Relaxed structures: Zn8S4Se3Te

In Zn8S4Se3Te, every Zn atom was replaced by Mg or Cd. Each began in the structure of Zn8S4Se3Te, and the atoms and the lattice relaxed within its symmetry.

Zn8S4Se3Te (P3m1), relaxed in PBE (VASP):
{"group": "P3m1", "cell": {"a": 3.992, "c": 26.133}, "sites": [["S", "1b", "1/3", "2/3", 0.2247], ["S", "1b", "1/3", "2/3", 0.4608], ["S", "1c", "2/3", "1/3", 0.343], ["S", "1c", "2/3", "1/3", 0.979], ["Se", "1a", 0, 0, 0.1012], ["Se", "1a", 0, 0, 0.5831], ["Se", "1c", "2/3", "1/3", 0.711], ["Te", "1b", "1/3", "2/3", 0.846], ["Zn", "1a", 0, 0, 0.0061], ["Zn", "1a", 0, 0, 0.488], ["Zn", "1b", "1/3", "2/3", 0.1345], ["Zn", "1b", "1/3", "2/3", 0.3704], ["Zn", "1b", "1/3", "2/3", 0.7443], ["Zn", "1c", "2/3", "1/3", 0.2524], ["Zn", "1c", "2/3", "1/3", 0.6162], ["Zn", "1c", "2/3", "1/3", 0.8895]]}

Cd8S4Se3Te (P3m1), relaxed in r2SCAN (VASP):
{"group": "P3m1", "cell": {"a": 4.285, "c": 28.022}, "sites": [["Cd", "1a", 0, 0, 0.0062], ["Cd", "1a", 0, 0, 0.4882], ["Cd", "1b", "1/3", "2/3", 0.1343], ["Cd", "1b", "1/3", "2/3", 0.37], ["Cd", "1b", "1/3", "2/3", 0.7445], ["Cd", "1c", "2/3", "1/3", 0.2523], ["Cd", "1c", "2/3", "1/3", 0.6162], ["Cd", "1c", "2/3", "1/3", 0.8889], ["S", "1b", "1/3", "2/3", 0.2252], ["S", "1b", "1/3", "2/3", 0.4612], ["S", "1c", "2/3", "1/3", 0.3433], ["S", "1c", "2/3", "1/3", 0.9794], ["Se", "1a", 0, 0, 0.1012], ["Se", "1a", 0, 0, 0.5832], ["Se", "1c", "2/3", "1/3", 0.711], ["Te", "1b", "1/3", "2/3", 0.8453]]}

Cd8S4Se3Te (P3m1), relaxed in PBE (VASP):
{"group": "P3m1", "cell": {"a": 4.322, "c": 28.331}, "sites": [["Cd", "1a", 0, 0, 0.0065], ["Cd", "1a", 0, 0, 0.4881], ["Cd", "1b", "1/3", "2/3", 0.1345], ["Cd", "1b", "1/3", "2/3", 0.3702], ["Cd", "1b", "1/3", "2/3", 0.7442], ["Cd", "1c", "2/3", "1/3", 0.2525], ["Cd", "1c", "2/3", "1/3", 0.6161], ["Cd", "1c", "2/3", "1/3", 0.8891], ["S", "1b", "1/3", "2/3", 0.2252], ["S", "1b", "1/3", "2/3", 0.4612], ["S", "1c", "2/3", "1/3", 0.3433], ["S", "1c", "2/3", "1/3", 0.9791], ["Se", "1a", 0, 0, 0.1011], ["Se", "1a", 0, 0, 0.5831], ["Se", "1c", "2/3", "1/3", 0.711], ["Te", "1b", "1/3", "2/3", 0.8452]]}
